Monoclinic W3TaNb2Pt6 from first principles

W3TaNb2Pt6 was modelled from WMoPt2 (Cmmm) by replacing Mo by Nb, then replacing 33.3% of the Nb by Ta in an ordered pattern.

The geometry is from r2SCAN (VASP, 450 eV cutoff) under symmetry constraints. Values from the machine-learned potential PET-OMat-S follow a separate relaxation.

Computing times, on virtual CPUs of a shared Intel Xeon server
Method | k-points | One run
r2SCAN (VASP) | 6×6×5 | not given
r2SCAN (GPAW) | 6×6×5 | 7.2 min on 8 CPUs
v2-sregTM (VASP) | 6×6×5 | not given
SCAN (VASP) | 6×6×5 | not given
PET-OMat-S | n/a | under 1 s on 1 CPU
One run is the wall time to compute the 12-atom cell from scratch, at fixed geometry with those k-points, plus any analysis of its bands, orbitals and charges, which differs between methods.

The density of states is a broadened average over interpolated bands, and can be 20% or more from the value at the Fermi level itself. The k-mesh alone can make changes of about 3% in the density of states, so its trend here is hardly resolved.

Property | Method and value
Formation energy (eV/atom) | r2SCAN gives −0.444, PET-OMat-S gives −0.419
Volume per atom (Å³) | r2SCAN gives 15.73, PET-OMat-S gives 16.00
Bulk modulus (GPa) | PET-OMat-S gives 254
Density of states within 0.4 eV of E_F (states/eV per atom) | r2SCAN gives 0.63

It has no band gap in r2SCAN, and the states at the Fermi level are mainly Pt d and W d.

At 0 K, PET-OMat-S finds no imaginary vibration at the zone centre.

The crystal is monoclinic (C2/m). Its primitive cell in POSCAR format:
W3TaNb2Pt6
1.0
-2.7654 -4.1145 -2.7643
-2.7654 4.1145 -2.7643
5.5304 0 -2.764
Ta Nb W Pt
1 2 3 6
Direct
0.8333 0.8333 0.3333
0.1682 0.1682 0.6679
0.4985 0.4985 0.9987
0.0004 0.0004 0.0001
0.3333 0.3333 0.3333
0.6663 0.6663 0.6665
0.501 0.9991 0.0002
0.8333 0.3333 0.3333
0.1657 0.6676 0.6665
0.9991 0.501 0.0002
0.3333 0.8333 0.3333
0.6676 0.1657 0.6665